Relaxed structures: YNiCu

Films of YNiCu were cut with (100) or (110) faces. Each has the bulk's composition, and bare surfaces. Indices refer to the conventional cell of the ordered crystal (Pmma). The in-plane lattice was held at the bulk's, and all atoms relaxed.

The (100) surface of YNiCu (Pmma), 10.0 Å film, relaxed in r2SCAN:
15
Lattice="3.7027 0 0 0 7.1243 0 0 0 21.0127" pbc="T T F"
Cu 1.851 4.167 6.436
Ni 1.851 6.527 6.551
Y 0 1.588 6.7
Y 0 5.448 8.441
Ni 1.851 0.587 8.501
Cu 1.851 2.98 8.477
Y 0 1.732 10.506
Cu 1.851 4.25 10.506
Ni 1.851 6.58 10.506
Ni 1.851 0.587 12.511
Cu 1.851 2.98 12.536
Y 0 5.448 12.572
Y 0 1.588 14.312
Ni 1.851 6.527 14.461
Cu 1.851 4.167 14.577

The (100) surface of YNiCu (Pmma), 10.0 Å film, relaxed in PBEsol:
15
Lattice="3.6259 0 0 0 7.1033 0 0 0 21.0127" pbc="T T F"
Cu 1.813 4.146 6.436
Ni 1.813 6.504 6.552
Y 0 1.58 6.718
Y 0 5.436 8.44
Ni 1.813 0.594 8.509
Cu 1.813 2.977 8.486
Y 0 1.727 10.506
Cu 1.813 4.233 10.506
Ni 1.813 6.556 10.506
Ni 1.813 0.594 12.504
Cu 1.813 2.977 12.527
Y 0 5.436 12.573
Y 0 1.58 14.294
Ni 1.813 6.504 14.46
Cu 1.813 4.146 14.577

The (110) surface of YNiCu (Pmma), 9.4 Å film, relaxed in r2SCAN:
21
Lattice="5.4657 0 0 0 7.1243 0 0 0 21.0649" pbc="T T F"
Y 3.403 5.566 6.529
Cu 0.82 4.193 6.853
Ni 0.702 6.479 6.88
Cu 4.46 2.952 7.735
Ni 4.471 0.582 7.873
Y 1.705 1.642 7.864
Cu 2.773 4.158 8.924
Ni 2.849 6.535 9.067
Y 0.106 5.446 9.305
Ni 1.438 0.601 10.532
Y 4.171 1.663 10.532
Cu 1.438 2.951 10.532
Y 2.77 5.446 11.76
Ni 0.027 6.535 11.998
Cu 0.102 4.158 12.141
Ni 3.871 0.582 13.191
Y 1.171 1.642 13.201
Cu 3.881 2.952 13.33
Cu 2.056 4.193 14.212
Ni 2.173 6.479 14.185
Y 4.939 5.566 14.535

The (110) surface of YNiCu (Pmma), 9.4 Å film, relaxed in PBEsol:
21
Lattice="5.4037 0 0 0 7.1033 0 0 0 21.0649" pbc="T T F"
Y 3.511 5.563 6.561
Cu 0.943 4.173 6.943
Ni 0.858 6.447 7.028
Cu 4.483 2.958 7.783
Ni 4.499 0.578 7.928
Y 1.752 1.649 7.896
Cu 2.74 4.146 8.9
Ni 2.804 6.512 9.034
Y 0.092 5.417 9.373
Ni 1.421 0.594 10.532
Y 4.123 1.654 10.532
Cu 1.421 2.95 10.532
Y 2.751 5.417 11.692
Ni 0.039 6.512 12.031
Cu 0.103 4.146 12.165
Ni 3.748 0.578 13.136
Y 1.091 1.649 13.169
Cu 3.764 2.958 13.282
Ni 1.985 6.447 14.037
Cu 1.9 4.173 14.121
Y 4.735 5.563 14.504
